Computed properties of Au5CuSn6 (R-3)

The starting structure is that of AuSn (P6_3/mmc), with 1/6 of the Au replaced by Cu in one ordered arrangement.

Method
VASP relaxed the cell in PBE, with PBE PAW potentials (Cu, Sn_d, Au), a 500 eV cutoff, Gaussian smearing of 0.1 eV. A copy was also relaxed with the machine-learned potential SevenNet-l3i5.

Computing times, on virtual CPUs of a shared server
Method | k-points | One run
PBE (VASP) | 6×6×6 | 3.9 min on 4 CPUs
r2SCAN (VASP) | 6×6×6 | 4.9 min on 16 CPUs
SevenNet-l3i5 | n/a | under 1 s on 1 CPU
One run is the wall time to compute the 12-atom cell from scratch, at fixed geometry with those k-points, plus any analysis of its bands, orbitals and charges, which differs between methods.

The density of states is a broadened average over interpolated bands, and can be 20% or more from the value at the Fermi level itself.

Properties
Formation energy (eV/atom): PBE gives −0.161, SevenNet-l3i5 gives −0.159
Bulk modulus (GPa): SevenNet-l3i5 gives 71
Density of states within 0.4 eV of E_F (states/eV per atom): PBE gives 0.35

Local-orbital PBEsol in the program SIESTA disagrees on the bulk modulus, giving 91 GPa.

Stability
At 0 K, local-orbital PBEsol in the program SIESTA finds no imaginary vibration at the zone centre.

Structure
The crystal is trigonal (R-3). Its primitive cell in extended XYZ format, in Å:
12
Lattice="3.7997 2.1937 5.5491 -3.7997 2.1937 5.5491 0 -4.3875 5.5491" pbc="T T T"
Cu 0 0 0
Sn -1.308 -2.191 9.753
Sn -2.551 0.037 6.894
Sn -1.243 2.228 9.753
Sn 1.243 -2.228 6.894
Sn 2.551 -0.037 9.753
Sn 1.308 2.191 6.894
Au 0 0 13.962
Au 0 0 11.133
Au 0 0 2.685
Au 0 0 8.324
Au 0 0 5.515